BaSrMg4P4 (P-3m1)

This crystal was modelled from BaMg2Bi2 (P-3m1) by making a 1 + 1 superlattice of Ba and Sr (0001) planes, then replacing Bi by P.

How was it computed?
VASP relaxed the cell in PBE, with PBE PAW potentials (Mg, P, Sr_sv, Ba_sv), a 450 eV cutoff, Gaussian smearing of 0.02 eV. That geometry also served for the hybrid HSE06@PBE (GPAW). A copy was also relaxed with the machine-learned potential PET-MAD-S 1.6.

Computing times, on virtual CPUs of a shared server
Method | k-points | One run
PBE (VASP) | 8×8×2 | not given
GLLB-SC (GPAW) | 8×8×2 | 2.6 min on 2 CPUs
HSE06@PBE (GPAW) | 4×4×1 | 91 s on 2 CPUs
PET-MAD-S 1.6 | n/a | under 1 s on 1 CPU
One run is the wall time to compute the 10-atom cell from scratch, at fixed geometry with those k-points, plus any analysis of its bands, orbitals and charges, which differs between methods.

The formation energy's elemental references include orthorhombic P.

What does the calculation predict?
Property | Method and value
Band gap (eV) | PBE gives 1.18, HSE06@PBE gives 1.89
Formation energy (eV/atom) | PBE gives −0.966, PET-MAD-S 1.6 gives −1.152
Volume per atom (Å³) | PBE gives 24.39, PET-MAD-S 1.6 gives 24.16
Bulk modulus (GPa) | PET-MAD-S 1.6 gives 52
Harmonic-mean electron mass (m_e) | PBE gives 0.510

In PBE the gap is indirect; the valence edge is mainly P p. GLLB-SC in the program GPAW disagrees on the band gap, giving 2.55 eV.

What is known of its stability?
At 0 K, PBE finds no imaginary vibration at the zone centre.

Where are the atoms?
data_BaSrMg4P4
_symmetry_space_group_name_H-M 'P-3m1'
_symmetry_Int_Tables_number 164
_cell_length_a 4.349
_cell_length_b 4.349
_cell_length_c 14.889
_cell_angle_alpha 90
_cell_angle_beta 90
_cell_angle_gamma 120
loop_
_atom_site_label
_atom_site_fract_x
_atom_site_fract_y
_atom_site_fract_z
Mg1 0.6667 0.3333 0.1801
Mg2 0.3333 0.6667 0.3059
Sr1 0 0 0
Ba1 0 0 0.5
P1 0.3333 0.6667 0.1284
P2 0.6667 0.3333 0.3574